Computed properties of Ba2Ag2S3O (Fmmm)

Ba2Ag2S3O was derived from SrAgO2 (P4/mmm) by replacing Sr by Ba, then replacing 75% of the O by S in an ordered pattern.

How was it computed?
The geometry is from r2SCAN (500 eV cutoff) under symmetry constraints. Values from the hybrid HSE06, PBEsol and the machine-learned potential MACE-MPA-0 follow a separate relaxation.

Computing times, on virtual CPUs of a shared AMD EPYC server
Method | k-points | One run
r2SCAN | 9×9×9 | 2.8 min on 1 CPU
PBEsol | 9×9×9 | 93 s on 1 CPU
r2SCAN (second run) | 9×9×9 | 2.5 min on 2 CPUs
HSE06 | 7×7×7 | 66 s on 8 CPUs
HSEsol | 7×7×7 | 49 s on 8 CPUs
MACE-MPA-0 | n/a | under 1 s on 1 CPU
One run is the wall time to compute the 8-atom cell from scratch, at fixed geometry with those k-points, plus any analysis of its bands, orbitals and charges, which differs between methods.

A machine-learned potential finds that this structure, once disturbed, distorts and gains at least 26 meV per atom. The formation energy's elemental references include the S8 molecule. HSE06 tends to make a metal's bands too wide and its moments too large, so a GGA is often nearer to measurement. The density of states is a broadened average over interpolated bands, and can be 20% or more from the value at the Fermi level itself.

Where are the atoms?
The crystal is orthorhombic (Fmmm). Its primitive cell in POSCAR format:
Ba2Ag2S3O
1.0
4.7496 0 4.1632
0 4.8732 4.1632
-4.7496 0 4.1632
S O Ba Ag
3 1 2 2
Direct
0.75 0.5 0.75
0.25 0.5 0.25
0.75 0 0.25
0.25 0 0.75
0.25 0.5 0.75
0.75 0.5 0.25
0.0196 0 0.9804
0.4804 0 0.5196

What is known of its stability?
At 0 K, r2SCAN finds it unstable, with imaginary vibration at the zone centre (down to 106i cm⁻¹).

What does the calculation predict?
Property | r2SCAN | HSE06 | PBEsol | MACE-MPA-0
Formation energy (eV/atom) | −1.258 | −1.099 | −1.119 | −1.108
Volume per atom (Å³) | 24.09 | 24.02 | 23.14 | 24.21
Bulk modulus (GPa) | n/a | 56 | 60 | 54
Density of states within 0.4 eV of E_F (states/eV per atom) | 0.33 | 0.21 | 0.36 | n/a
Shear modulus (GPa) | n/a | 29 | 28 | 24
Debye temperature from elasticity (K) | n/a | 270 | 267 | 248

It has no band gap in r2SCAN, and the states at the Fermi level are mainly S p. It has none in HSE06 or HSEsol either.